Crystal record: FeCoPd4 (P4/mmm)

The starting structure is a calculated one from the Alexandria database (agm005753437).

Method
VASP relaxed the cell in r2SCAN, with PBE PAW potentials (Fe, Co, Pd), a 450 eV cutoff, Gaussian smearing of 0.1 eV. That geometry also served for GAM (VASP). A copy was also relaxed with PBEsol (VASP) and the machine-learned potential PET-OMat-S.

Computing times, on virtual CPUs of a shared Intel Xeon server
Method | k-points | One run
r2SCAN (VASP) | 13×13×3 | not given
PBEsol (VASP) | 13×13×3 | not given
GAM (VASP) | 13×13×3 | not given
PET-OMat-S | n/a | under 1 s on 1 CPU
PBEsol+DMFT (w2dynamics) | 12×12×4 | 14 min on 16 CPUs
One run is the wall time to compute the 6-atom cell from scratch, at fixed geometry with those k-points, plus any analysis of its bands, orbitals and charges, which differs between methods. DMFT's k-points and times are for primitive cells, which can have fewer atoms, and one run covers its bands and all the iterations of its loop.

GAM is a nonseparable gradient functional of the Minnesota family, made for molecules, including those with transition metals. The density of states is a broadened average over interpolated bands, and can be 20% or more from the value at the Fermi level itself. Bulk FeCoPd4 was computed with parallel spins. At its relaxed geometry under PBEsol, the lower of two antiparallel starts ends about 25 meV per magnetic atom higher, and no other order was tried.

Structure
The crystal is tetragonal (P4/mmm). Its primitive cell in extended XYZ format, in Å:
6
Lattice="2.7283 0 0 0 2.7283 0 0 0 11.2825" pbc="T T T"
Fe 0 0 0
Co 1.364 1.364 5.641
Pd 0 0 3.87
Pd 0 0 7.412
Pd 1.364 1.364 1.794
Pd 1.364 1.364 9.489

Stability
At 0 K, PBEsol finds no imaginary vibration at the zone centre.

Properties
Property | r2SCAN | PBEsol | PET-OMat-S | GAM
Formation energy (eV/atom) | −0.106 | −0.037 | −0.061 | n/a
Spin moment per atom (μB) | 1.10 | 1.06 | n/a | 1.08
Volume per atom (Å³) | 14.00 | 13.49 | 14.16 | n/a
Bulk modulus (GPa) | n/a | 202 | 139 | n/a
Density of states at E_F (states/eV per atom) | 0.63 | 0.86 | n/a | 0.91
Shear modulus (GPa) | n/a | 85 | 65 | n/a
Debye temperature from elasticity (K) | n/a | 387 | 342 | n/a
Highest phonon at Γ (cm⁻¹) | n/a | 262 | 243 | n/a

It has no band gap in r2SCAN, and the states at the Fermi level are mainly Pd d and Co d. Dynamical mean-field theory (PBEsol+DMFT in w2dynamics; U = 7.3 eV and J = 0.88 eV on Co d; U = 6.6 eV and J = 0.82 eV on Fe d; U = 5.1 eV and J = 0.7 eV on Pd d) describes the paramagnet at 600 K. Such results depend on U and J. The paramagnet is a bad metal, in which d electrons of Fe and Co scatter too strongly to form quasiparticles, so it has no mass enhancement. It has unscreened d moments of up to 2.9 μB.